Crystal record: Mo2HfCN2 (I4/mmm)

Mo2HfCN2 was built from Ti2HfCN2 (I4/mmm; itself made from TiN by substitution) by replacing Ti by Mo.

PBEsol: plane-wave DFT (VASP), gave the structure
SevenNet-l3i5: machine-learned potential, relaxed for itself

Computing times, on virtual CPUs of a shared server
Method | k-points | One run
PBEsol (VASP) | 12×12×12 | 2 min on 1 CPU
SevenNet-l3i5 | n/a | 1 s on 1 CPU
One run is the wall time to compute the 6-atom cell from scratch, at fixed geometry with those k-points, plus any analysis of its bands, orbitals and charges, which differs between methods.

A machine-learned potential finds that this structure, once disturbed, distorts and gains at least 73 meV per atom. The density of states is a broadened average over interpolated bands, and can be 20% or more from the value at the Fermi level itself. The formation energy's elemental references include diamond-cubic C.

data_Mo2HfCN2
_symmetry_space_group_name_H-M 'I4/mmm'
_symmetry_Int_Tables_number 139
_cell_length_a 3.129
_cell_length_b 3.129
_cell_length_c 12.976
_cell_angle_alpha 90
_cell_angle_beta 90
_cell_angle_gamma 90
loop_
_atom_site_label
_atom_site_fract_x
_atom_site_fract_y
_atom_site_fract_z
C1 0 0 0
N1 0 0 0.3267
Mo1 0 0 0.1579
Hf1 0 0 0.5

Formation energy (eV/atom): PBEsol gives −0.594, SevenNet-l3i5 gives −0.536
Volume per atom (Å³): PBEsol gives 10.58, SevenNet-l3i5 gives 11.08
Density of states at E_F (states/eV per atom): PBEsol gives 0.57

It has no band gap in PBEsol, and the states at the Fermi level are mainly Mo d.

At 0 K, SevenNet-l3i5 finds it unstable, with imaginary vibration at the zone centre (down to 244i cm⁻¹).